Relaxed structures: ZrCu2Zn

In ZrCu2Zn, every Cu atom was replaced by Ag or Ir. Each began in the structure of ZrCu2Zn, and the atoms and the lattice relaxed within its symmetry.

ZrCu2Zn (Fm-3m), relaxed in r2SCAN+rVV10 (VASP):
{"group": "Fm-3m", "cell": {"a": 6.144}, "sites": [["Cu", "8c", 0.25, 0.25, 0.25], ["Zn", "4b", 0, 0, 0.5], ["Zr", "4a", 0, 0, 0]]}

ZrAg2Zn (Fm-3m), relaxed in LDA (GPAW):
{"group": "Fm-3m", "cell": {"a": 6.429}, "sites": [["Ag", "8c", 0.25, 0.25, 0.25], ["Zn", "4b", 0, 0, 0.5], ["Zr", "4a", 0, 0, 0]]}

ZrAg2Zn (Fm-3m), relaxed in r2SCAN+rVV10 (VASP):
{"group": "Fm-3m", "cell": {"a": 6.535}, "sites": [["Ag", "8c", 0.25, 0.25, 0.25], ["Zn", "4b", 0, 0, 0.5], ["Zr", "4a", 0, 0, 0]]}

ZrIr2Zn (Fm-3m), relaxed in PBEsol (VASP):
{"group": "Fm-3m", "cell": {"a": 6.271}, "sites": [["Ir", "8c", 0.25, 0.25, 0.25], ["Zn", "4b", 0, 0, 0.5], ["Zr", "4a", 0, 0, 0]]}

ZrIr2Zn (Fm-3m), relaxed in LDA (GPAW):
{"group": "Fm-3m", "cell": {"a": 6.212}, "sites": [["Ir", "8c", 0.25, 0.25, 0.25], ["Zn", "4b", 0, 0, 0.5], ["Zr", "4a", 0, 0, 0]]}

ZrIr2Zn (Fm-3m), relaxed in r2SCAN+rVV10 (VASP):
{"group": "Fm-3m", "cell": {"a": 6.294}, "sites": [["Ir", "8c", 0.25, 0.25, 0.25], ["Zn", "4b", 0, 0, 0.5], ["Zr", "4a", 0, 0, 0]]}

ZrAg2Zn (Fm-3m), held on the lattice of ZrCu2Zn, relaxed in PBEsol (VASP):
{"group": "Fm-3m", "cell": {"a": 6.128}, "sites": [["Ag", "8c", 0.25, 0.25, 0.25], ["Zn", "4b", 0, 0, 0.5], ["Zr", "4a", 0, 0, 0]]}

ZrAg2Zn (Fm-3m), held on the lattice of ZrCu2Zn, relaxed in LDA (GPAW):
{"group": "Fm-3m", "cell": {"a": 6.053}, "sites": [["Ag", "8c", 0.25, 0.25, 0.25], ["Zn", "4b", 0, 0, 0.5], ["Zr", "4a", 0, 0, 0]]}

ZrAg2Zn (Fm-3m), held on the lattice of ZrCu2Zn, relaxed in r2SCAN+rVV10 (VASP):
{"group": "Fm-3m", "cell": {"a": 6.144}, "sites": [["Ag", "8c", 0.25, 0.25, 0.25], ["Zn", "4b", 0, 0, 0.5], ["Zr", "4a", 0, 0, 0]]}
